Relaxed structures: Ru2Ir5Co5

Biaxial strain was applied to Ru2Ir5Co5 in the (10-10) plane. Positive strain is tensile. The atoms and the rest of the lattice relaxed, so that the only stress is the imposed one.

Ru2Ir5Co5 (P3m1), +1% biaxial strain in the (10-10) plane, spin-polarized, relaxed in PBEsol:
{"group": "Cm", "cell": {"a": 4.573, "b": 2.684, "c": 24.964, "beta": 90.01}, "sites": [["Co", "2a", 0.1674, 0.5, 0.1214], ["Co", "2a", 0.1681, 0.5, 0.4672], ["Co", "2a", 0.1683, 0.5, 0.6284], ["Co", "2a", 0.3318, 0, 0.7048], ["Co", "2a", 0.3323, 0, 0.8707], ["Ir", "2a", 0.1668, 0.5, 0.788], ["Ir", "2a", 0.1671, 0.5, 0.2944], ["Ir", "2a", 0.3325, 0, 0.0381], ["Ir", "2a", 0.3327, 0, 0.2039], ["Ir", "2a", 0.333, 0, 0.3848], ["Ru", "2a", 0.1672, 0.5, 0.9509], ["Ru", "2a", 0.3329, 0, 0.5474]]}

Ru2Ir5Co5 (P3m1), +2% biaxial strain in the (10-10) plane, spin-polarized, relaxed in PBEsol:
{"group": "Cm", "cell": {"a": 4.544, "b": 2.71, "c": 25.211, "beta": 90.03}, "sites": [["Co", "2a", 0.1689, 0.5, 0.1288], ["Co", "2a", 0.1699, 0.5, 0.2952], ["Co", "2a", 0.3295, 0, 0.3718], ["Co", "2a", 0.3303, 0, 0.5333], ["Co", "2a", 0.3321, 0, 0.8785], ["Ir", "2a", 0.1672, 0.5, 0.6157], ["Ir", "2a", 0.1678, 0.5, 0.796], ["Ir", "2a", 0.1684, 0.5, 0.9617], ["Ir", "2a", 0.3327, 0, 0.7058], ["Ir", "2a", 0.3335, 0, 0.2117], ["Ru", "2a", 0.1673, 0.5, 0.453], ["Ru", "2a", 0.3324, 0, 0.0486]]}

Ru2Ir5Co5 (P3m1), +3% biaxial strain in the (10-10) plane, spin-polarized, relaxed in PBEsol:
{"group": "Cm", "cell": {"a": 4.517, "b": 2.737, "c": 25.458, "beta": 90.04}, "sites": [["Co", "2a", 0.1702, 0.5, 0.1285], ["Co", "2a", 0.172, 0.5, 0.2952], ["Co", "2a", 0.3269, 0, 0.372], ["Co", "2a", 0.3287, 0, 0.5338], ["Co", "2a", 0.3315, 0, 0.8782], ["Ir", "2a", 0.1672, 0.5, 0.6161], ["Ir", "2a", 0.1683, 0.5, 0.7959], ["Ir", "2a", 0.1692, 0.5, 0.9615], ["Ir", "2a", 0.3326, 0, 0.7059], ["Ir", "2a", 0.3341, 0, 0.2114], ["Ru", "2a", 0.1671, 0.5, 0.4534], ["Ru", "2a", 0.332, 0, 0.0481]]}

Ru2Ir5Co5 (P3m1), +3% biaxial strain in the (10-10) plane, other dimensions held, spin-polarized, relaxed in PBEsol:
{"group": "Cm", "cell": {"a": 4.602, "b": 2.737, "c": 25.458, "beta": 90.0}, "sites": [["Co", "2a", 0.1675, 0.5, 0.8781], ["Co", "2a", 0.1694, 0.5, 0.5341], ["Co", "2a", 0.1705, 0.5, 0.3721], ["Co", "2a", 0.3303, 0, 0.295], ["Co", "2a", 0.3314, 0, 0.1283], ["Ir", "2a", 0.1662, 0.5, 0.2113], ["Ir", "2a", 0.167, 0.5, 0.706], ["Ir", "2a", 0.3318, 0, 0.9615], ["Ir", "2a", 0.3323, 0, 0.7957], ["Ir", "2a", 0.333, 0, 0.6164], ["Ru", "2a", 0.1674, 0.5, 0.0478], ["Ru", "2a", 0.3331, 0, 0.4537]]}
